Relaxed structures: NbRuCoAl

Superlattices of NbRuCoAl and TaRuCoAl were built with (001) interfaces. Each has n planes of Nb and then n of Ta, and n was varied. Each stands free: its atoms and lattice relaxed, so the two kinds of layer share one in-plane lattice. The two pure crystals are given unstrained, in the same structure.

NbRuCoAl (F-43m), spin-polarized, relaxed in PBEsol (VASP):
{"group": "F-43m", "cell": {"a": 6.024}, "sites": [["Al", "4b", 0, 0, 0.5], ["Co", "4c", 0.25, 0.25, 0.25], ["Nb", "4a", 0, 0, 0], ["Ru", "4d", 0.25, 0.25, 0.75]]}

NbRuCoAl (F-43m), spin-polarized, relaxed in SOGGA (VASP):
{"group": "F-43m", "cell": {"a": 6.011}, "sites": [["Al", "4b", 0, 0, 0.5], ["Co", "4c", 0.25, 0.25, 0.25], ["Nb", "4a", 0, 0, 0], ["Ru", "4d", 0.25, 0.25, 0.75]]}

TaNbRu2Co2Al2 (P-4m2), 1 + 1 superlattice, spin-polarized, relaxed in SOGGA (VASP):
{"group": "P-4m2", "cell": {"a": 4.247, "c": 6.025}, "sites": [["Al", "1b", 0.5, 0.5, 0], ["Al", "1d", 0, 0, 0.5], ["Co", "2g", 0, 0.5, 0.7519], ["Nb", "1c", 0.5, 0.5, 0.5], ["Ru", "2g", 0, 0.5, 0.2505], ["Ta", "1a", 0, 0, 0]]}

TaNbRu2Co2Al2 (P-4m2), 1 + 1 superlattice, spin-polarized, relaxed in r2SCAN (GPAW):
{"group": "P-4m2", "cell": {"a": 4.293, "c": 6.083}, "sites": [["Al", "1b", 0.5, 0.5, 0], ["Al", "1d", 0, 0, 0.5], ["Co", "2g", 0, 0.5, 0.7517], ["Nb", "1c", 0.5, 0.5, 0.5], ["Ru", "2g", 0, 0.5, 0.2502], ["Ta", "1a", 0, 0, 0]]}

TaNbRu2Co2Al2 (P-4m2), 2 + 2 superlattice, spin-polarized, relaxed in PBEsol (VASP):
{"group": "P-4m2", "cell": {"a": 4.259, "c": 12.059}, "sites": [["Al", "2g", 0, 0.5, 0.1249], ["Al", "2g", 0, 0.5, 0.6251], ["Co", "1b", 0.5, 0.5, 0], ["Co", "1c", 0.5, 0.5, 0.5], ["Co", "2e", 0, 0, 0.2513], ["Nb", "2g", 0, 0.5, 0.8751], ["Ru", "1a", 0, 0, 0], ["Ru", "1d", 0, 0, 0.5], ["Ru", "2f", 0.5, 0.5, 0.2505], ["Ta", "2g", 0, 0.5, 0.3749]]}

TaNbRu2Co2Al2 (P-4m2), 2 + 2 superlattice, spin-polarized, relaxed in SOGGA (VASP):
{"group": "P-4m2", "cell": {"a": 4.25, "c": 12.034}, "sites": [["Al", "2g", 0, 0.5, 0.1249], ["Al", "2g", 0, 0.5, 0.6252], ["Co", "1b", 0.5, 0.5, 0], ["Co", "1c", 0.5, 0.5, 0.5], ["Co", "2e", 0, 0, 0.2511], ["Nb", "2g", 0, 0.5, 0.8751], ["Ru", "1a", 0, 0, 0], ["Ru", "1d", 0, 0, 0.5], ["Ru", "2f", 0.5, 0.5, 0.2504], ["Ta", "2g", 0, 0.5, 0.3749]]}

TaNbRu2Co2Al2 (P-4m2), 2 + 2 superlattice, spin-polarized, relaxed in r2SCAN (GPAW):
{"group": "P-4m2", "cell": {"a": 4.296, "c": 12.148}, "sites": [["Al", "2g", 0, 0.5, 0.1251], ["Al", "2g", 0, 0.5, 0.6249], ["Co", "1b", 0.5, 0.5, 0], ["Co", "1c", 0.5, 0.5, 0.5], ["Co", "2e", 0, 0, 0.2511], ["Nb", "2g", 0, 0.5, 0.875], ["Ru", "1a", 0, 0, 0], ["Ru", "1d", 0, 0, 0.5], ["Ru", "2f", 0.5, 0.5, 0.2506], ["Ta", "2g", 0, 0.5, 0.3751]]}

TaRuCoAl (F-43m), spin-polarized, relaxed in SOGGA (VASP):
{"group": "F-43m", "cell": {"a": 6.014}, "sites": [["Al", "4b", 0, 0, 0.5], ["Co", "4c", 0.25, 0.25, 0.25], ["Ru", "4d", 0.25, 0.25, 0.75], ["Ta", "4a", 0, 0, 0]]}
